Ta2W4Ru (R-3m)

Ta2W4Ru was derived from Ta2W4Mo (R-3m) by replacing Mo by Ru.

Method
r2SCAN: meta-GGA DFT, gave the structure
PBEsol: plane-wave DFT, relaxed for itself

Computing times, on virtual CPUs of a shared AMD EPYC server
Method | k-points | One run
r2SCAN | 9×9×9 | 58 s on 1 CPU
PBEsol | 9×9×9 | 39 s on 1 CPU
r2SCAN+SOC | 9×9×9 | 2.8 min on 8 CPUs
HSE06 | 7×7×7 | 36 s on 6 CPUs
PBEsol+DMFT (w2dynamics) | 10×10×10 | not given
One run is the wall time to compute the 7-atom cell from scratch, at fixed geometry with those k-points, plus any analysis of its bands, orbitals and charges, which differs between methods. DMFT's k-points and times are for primitive cells, which can have fewer atoms, and one run covers its bands and all the iterations of its loop.

The resistivity is only the part that phonons cause in a perfect, ordered crystal, by the Boltzmann equation with harmonic phonons and no thermal expansion. In tests, half of 74 compounds measured 1.1 to 2 times r2SCAN's value, or 1.2 to 2.1 times PBEsol's, in part from their defects. A quarter measured more, carbides often several times as much, and a few about a third less than was computed. Spin-orbit coupling is left out, and can matter with Ta or W: in tests with Ta, W, Re, Ir and Pt, leaving it out put the resistivity 4 to 36% low. The mean over directions is the inverse of the mean conductivity, and is near a polycrystal's value.

Structure
The crystal is trigonal (R-3m). Its primitive cell in JSON:
{"lattice_angstrom": [[-4.4931, 0.0, 0.0], [2.2465, -3.8911, 0.0], [2.2465, 1.297, 6.453]], "species": ["Ru", "Ta", "Ta", "W", "W", "W", "W"], "fractional": [[0.0, 0.0, 0.0], [0.5716, 0.2858, 0.8575], [0.4284, 0.7142, 0.1425], [0.2854, 0.1427, 0.4281], [0.7146, 0.8573, 0.5719], [0.8595, 0.4298, 0.2893], [0.1405, 0.5702, 0.7107]]}

Properties
Method | Formation energy (eV/atom) | Volume per atom (Å³) | Resistivity from phonons at 300 K (mean over directions), in μΩ cm | Bulk modulus (GPa)
r2SCAN | −0.114 | 16.12 | 16.0 | n/a
PBEsol | −0.093 | 15.87 | 17.6 | 291

It has no band gap in r2SCAN, and the states at the Fermi level are mainly W d and Ta d. It has none in HSE06 either. Dynamical mean-field theory (PBEsol+DMFT in w2dynamics; U = 4.7 eV and J = 0.62 eV on Ru d) describes the paramagnet at 600 K. Such results depend on U and J. The paramagnet is a Fermi liquid. It has a mass enhancement of 1.0 and no large unscreened d moment.

Stability
At 0 K, r2SCAN finds no imaginary vibration in a supercell of 448 atoms.